Relaxed structures: HfZrPt2Pd4

Biaxial strain was applied to HfZrPt2Pd4 in the (110) plane. Positive strain is tensile. Indices refer to the conventional cell of the ordered crystal (P4/mmm). On the tetragonal axes of the simpler crystal in which Zr and Hf aren't told apart, (110) is of the type {100}. The atoms and the rest of the lattice relaxed, so that the only stress is the imposed one.

HfZrPt2Pd4 (P4/mmm), -1.6% biaxial strain in the (110) plane, relaxed in r2SCAN (VASP):
{"group": "Cmmm", "cell": {"a": 7.829, "b": 8.084, "c": 3.973}, "sites": [["Hf", "2b", 0, 0.5, 0], ["Pd", "4h", 0.2488, 0.5, 0.5], ["Pd", "4j", 0, 0.2508, 0.5], ["Pt", "4e", 0.25, 0.25, 0], ["Zr", "2a", 0, 0, 0]]}

HfZrPt2Pd4 (P4/mmm), -1.6% biaxial strain in the (110) plane, relaxed in PBEsol (VASP):
{"group": "Cmmm", "cell": {"a": 7.779, "b": 8.032, "c": 3.936}, "sites": [["Hf", "2b", 0, 0.5, 0], ["Pd", "4h", 0.249, 0.5, 0.5], ["Pd", "4j", 0, 0.2506, 0.5], ["Pt", "4e", 0.25, 0.25, 0], ["Zr", "2a", 0, 0, 0]]}

HfZrPt2Pd4 (P4/mmm), -0.8% biaxial strain in the (110) plane, relaxed in r2SCAN (VASP):
{"group": "Cmmm", "cell": {"a": 7.892, "b": 8.021, "c": 4.005}, "sites": [["Hf", "2b", 0, 0.5, 0], ["Pd", "4h", 0.2489, 0.5, 0.5], ["Pd", "4j", 0, 0.2509, 0.5], ["Pt", "4e", 0.25, 0.25, 0], ["Zr", "2a", 0, 0, 0]]}

HfZrPt2Pd4 (P4/mmm), -0.8% biaxial strain in the (110) plane, relaxed in PBEsol (VASP):
{"group": "Cmmm", "cell": {"a": 7.842, "b": 7.969, "c": 3.968}, "sites": [["Hf", "2b", 0, 0.5, 0], ["Pd", "4h", 0.2491, 0.5, 0.5], ["Pd", "4j", 0, 0.2507, 0.5], ["Pt", "4e", 0.25, 0.25, 0], ["Zr", "2a", 0, 0, 0]]}

HfZrPt2Pd4 (P4/mmm), +0.8% biaxial strain in the (110) plane, relaxed in r2SCAN (VASP):
{"group": "Cmmm", "cell": {"a": 7.89, "b": 8.02, "c": 4.07}, "sites": [["Hf", "2b", 0, 0.5, 0], ["Pd", "4h", 0.2489, 0.5, 0.5], ["Pd", "4j", 0, 0.2508, 0.5], ["Pt", "4e", 0.25, 0.25, 0], ["Zr", "2a", 0, 0, 0]]}

HfZrPt2Pd4 (P4/mmm), +0.8% biaxial strain in the (110) plane, relaxed in PBEsol (VASP):
{"group": "Cmmm", "cell": {"a": 7.84, "b": 7.969, "c": 4.032}, "sites": [["Hf", "2b", 0, 0.5, 0], ["Pd", "4h", 0.2491, 0.5, 0.5], ["Pd", "4j", 0, 0.2506, 0.5], ["Pt", "4e", 0.25, 0.25, 0], ["Zr", "2a", 0, 0, 0]]}

HfZrPt2Pd4 (P4/mmm), +1.6% biaxial strain in the (110) plane, relaxed in r2SCAN (VASP):
{"group": "Cmmm", "cell": {"a": 7.823, "b": 8.083, "c": 4.102}, "sites": [["Hf", "2b", 0, 0.5, 0], ["Pd", "4h", 0.2487, 0.5, 0.5], ["Pd", "4j", 0, 0.2507, 0.5], ["Pt", "4e", 0.25, 0.25, 0], ["Zr", "2a", 0, 0, 0]]}

HfZrPt2Pd4 (P4/mmm), +1.6% biaxial strain in the (110) plane, relaxed in PBEsol (VASP):
{"group": "Cmmm", "cell": {"a": 7.775, "b": 8.032, "c": 4.064}, "sites": [["Hf", "2b", 0, 0.5, 0], ["Pd", "4h", 0.249, 0.5, 0.5], ["Pd", "4j", 0, 0.2505, 0.5], ["Pt", "4e", 0.25, 0.25, 0], ["Zr", "2a", 0, 0, 0]]}

HfZrPt2Pd4 (P4/mmm), +1.6% biaxial strain in the (110) plane, other dimensions held, relaxed in r2SCAN (VASP):
{"group": "Cmmm", "cell": {"a": 7.956, "b": 8.083, "c": 4.102}, "sites": [["Hf", "2b", 0, 0.5, 0], ["Pd", "4h", 0.2488, 0.5, 0.5], ["Pd", "4j", 0, 0.2509, 0.5], ["Pt", "4e", 0.25, 0.25, 0], ["Zr", "2a", 0, 0, 0]]}

HfZrPt2Pd4 (P4/mmm), +1.6% biaxial strain in the (110) plane, other dimensions held, relaxed in PBEsol (VASP):
{"group": "Cmmm", "cell": {"a": 7.906, "b": 8.032, "c": 4.064}, "sites": [["Hf", "2b", 0, 0.5, 0], ["Pd", "4h", 0.249, 0.5, 0.5], ["Pd", "4j", 0, 0.2507, 0.5], ["Pt", "4e", 0.25, 0.25, 0], ["Zr", "2a", 0, 0, 0]]}
